Relaxed structures: SnSe

In SnSe, one Sn atom in 16 was replaced by Li, Cu or Pb. All runs used one cell of 32 atoms, in which the atoms and the lattice relaxed.

SnSe (Fm-3m), relaxed in AM05+U (VASP):
{"group": "Fm-3m", "cell": {"a": 5.961}, "sites": [["Se", "4a", 0, 0, 0], ["Sn", "4b", 0, 0, 0.5]]}

Li substituting for Sn in SnSe (Fm-3m), 1 in 16, relaxed in AM05+U (VASP):
{"group": "Im-3m", "cell": {"a": 11.844}, "sites": [["Li", "2a", 0, 0, 0], ["Se", "8c", 0.25, 0.25, 0.25], ["Se", "12d", 0, 0.25, 0.5], ["Se", "12e", 0, 0, 0.2451], ["Sn", "6b", 0, 0, 0.5], ["Sn", "24h", 0, 0.2479, 0.2479]]}

Li substituting for Sn in SnSe (Fm-3m), 1 in 16, relaxed in HSE06 (our DFT code):
{"group": "Im-3m", "cell": {"a": 11.946}, "sites": [["Li", "2a", 0, 0, 0], ["Se", "8c", 0.25, 0.25, 0.25], ["Se", "12d", 0, 0.25, 0.5], ["Se", "12e", 0, 0, 0.2454], ["Sn", "6b", 0, 0, 0.5], ["Sn", "24h", 0, 0.2476, 0.2476]]}

Cu substituting for Sn in SnSe (Fm-3m), 1 in 16, relaxed in r2SCAN (our DFT code) (doubtful: the cells may differ in a second way, such as a distortion that only some of them made, so their differences needn't come from the stated change):
{"group": "R3m", "cell": {"a": 16.744, "c": 10.874}, "sites": [["Cu", "3a", 0, 0, 0.1158], ["Se", "3a", 0, 0, 0.4915], ["Se", "9b", 0.081, 0.162, 0.1508], ["Se", "9b", 0.1661, 0.0831, 0.8189], ["Se", "9b", 0.1674, 0.3348, 0.8218], ["Se", "18c", 0.083, 0.4143, 0.1547], ["Sn", "9b", 0.0828, 0.1657, 0.6808], ["Sn", "9b", 0.1679, 0.0839, 0.348], ["Sn", "9b", 0.168, 0.3361, 0.3459], ["Sn", "18c", 0.0004, 0.2462, 0.0149]]}

Cu substituting for Sn in SnSe (Fm-3m), 1 in 16, relaxed in AM05+U (VASP):
{"group": "R3m", "cell": {"a": 16.748, "c": 10.337}, "sites": [["Cu", "3a", 0, 0, 0.8822], ["Se", "3a", 0, 0, 0.5004], ["Se", "9b", 0.0002, 0.5001, 0.5014], ["Se", "9b", 0.0837, 0.1674, 0.1737], ["Se", "9b", 0.162, 0.081, 0.8437], ["Se", "18c", 0.0015, 0.2516, 0.5047], ["Sn", "9b", 0.0031, 0.5015, 0.9941], ["Sn", "9b", 0.084, 0.168, 0.6618], ["Sn", "9b", 0.1647, 0.0824, 0.3269], ["Sn", "18c", 0.0865, 0.4196, 0.6617]]}

Cu substituting for Sn in SnSe (Fm-3m), 1 in 16, relaxed in HSE06 (our DFT code) (doubtful: the cells may differ in a second way, such as a distortion that only some of them made, so their differences needn't come from the stated change):
{"group": "R3m", "cell": {"a": 16.671, "c": 10.957}, "sites": [["Cu", "3a", 0, 0, 0.8842], ["Se", "3a", 0, 0, 0.509], ["Se", "9b", 0.0014, 0.5007, 0.5114], ["Se", "9b", 0.0833, 0.1666, 0.1818], ["Se", "9b", 0.1644, 0.0822, 0.8485], ["Se", "18c", 0.0018, 0.2517, 0.5126], ["Sn", "9b", 0.0024, 0.5012, 0.9866], ["Sn", "9b", 0.0839, 0.1677, 0.6518], ["Sn", "9b", 0.166, 0.083, 0.3191], ["Sn", "18c", 0.0874, 0.4203, 0.6517]]}

Pb substituting for Sn in SnSe (Fm-3m), 1 in 16, relaxed in r2SCAN (our DFT code):
{"group": "Im-3m", "cell": {"a": 12.066}, "sites": [["Pb", "2a", 0, 0, 0], ["Se", "8c", 0.25, 0.25, 0.25], ["Se", "12d", 0, 0.25, 0.5], ["Se", "12e", 0, 0, 0.2531], ["Sn", "6b", 0, 0, 0.5], ["Sn", "24h", 0, 0.2503, 0.2503]]}

Pb substituting for Sn in SnSe (Fm-3m), 1 in 16, relaxed in PBEsol (our DFT code):
{"group": "Im-3m", "cell": {"a": 11.927}, "sites": [["Pb", "2a", 0, 0, 0], ["Se", "8c", 0.25, 0.25, 0.25], ["Se", "12d", 0, 0.25, 0.5], ["Se", "12e", 0, 0, 0.2531], ["Sn", "6b", 0, 0, 0.5], ["Sn", "24h", 0, 0.2502, 0.2502]]}

Pb substituting for Sn in SnSe (Fm-3m), 1 in 16, relaxed in AM05+U (VASP):
{"group": "Im-3m", "cell": {"a": 11.943}, "sites": [["Pb", "2a", 0, 0, 0], ["Se", "8c", 0.25, 0.25, 0.25], ["Se", "12d", 0, 0.25, 0.5], ["Se", "12e", 0, 0, 0.2532], ["Sn", "6b", 0, 0, 0.5], ["Sn", "24h", 0, 0.2503, 0.2503]]}

Pb substituting for Sn in SnSe (Fm-3m), 1 in 16, relaxed in HSE06 (our DFT code):
{"group": "Im-3m", "cell": {"a": 12.045}, "sites": [["Pb", "2a", 0, 0, 0], ["Se", "8c", 0.25, 0.25, 0.25], ["Se", "12d", 0, 0.25, 0.5], ["Se", "12e", 0, 0, 0.253], ["Sn", "6b", 0, 0, 0.5], ["Sn", "24h", 0, 0.2503, 0.2503]]}
